Eu2CaO3 (C2/c)

The starting structure is Materials Project mp-756244.

VASP relaxed the atoms and the lattice in PBE+U, with PBE PAW potentials (O, Ca_pv, Eu), a 520 eV cutoff, Gaussian smearing of 0.05 eV, U = 6 eV on Eu f and 5×5×4 k-points along the computed cell's own vectors. The spins are collinear and spin–orbit coupling is left out, so no moment has an orbital part. An atom's moment is the part within a sphere round it, so the atoms' moments needn't add up to the cell's. In a test, a search of spin orders like the one below ended with antiparallel spins for three in four known antiferromagnets, and with parallel ones for seven in eight ferromagnets.

Computing times, on virtual CPUs of a shared Intel Xeon server
Method | k-points | Work | Runs | Total CPU time
PBE+U (VASP) | 5×5×4 | 1 cell of 12 atoms, relaxed | 6 | 15 h
A total includes any relaxation, mostly from another method's geometry, and further runs for band edges, spin states, other properties or references, whose cells and meshes can differ.

The PBE+U formation energy is against the pure elements, each relaxed by the same method. It includes the fitted corrections of Wang et al. (2021) that the Materials Project uses: −0.687 eV for each O. In a test on known compounds, such values lay typically 0.05 eV per atom from measured enthalpies, and over 0.18 in one case of ten. It doesn't show whether the crystal is stable against other compounds.

The crystal is monoclinic, C2/c (No. 15), with a = 6.215 Å, b = 10.762 Å, c = 6.191 Å, β = 109.3°. These and the sites are of the conventional cell, and the computed one has 12 atoms.

Element | Site | Position | Spin moment in PBE+U (μB)
O | 8f | 0.2353, 0.0786, 0.5006 | −0.06
O | 4c | 1/4, 1/4, 0 | −0.06
Ca | 4e | 0, 0.0804, 3/4 | 0.03
Eu | 4e | 0, 0.2489, 1/4 | 6.72
Eu | 4e | 0, 0.5838, 1/4 | 6.72

Net spin moment of the 12-atom cell: PBE+U gives 28.00 μB
Formation energy: PBE+U gives −3.120 eV/atom
Volume: PBE+U gives 16.28 Å³ per atom

In PBE+U the state given has parallel spins, and a gap at the computed k-points. Its spins started with sizes of 7 μB on Eu. The crystal was first relaxed from a start with parallel spins, and two other patterns of signs were then tried at that geometry. The first state is the one given. The nearest other had antiparallel spins that cancel, and lay 16 meV per atom of Eu above it. An order that wasn't tried may lie lower. The relaxation kept the symmetry of the atoms and their starting spins. Any distortions of under 0.02 Å were then averaged out.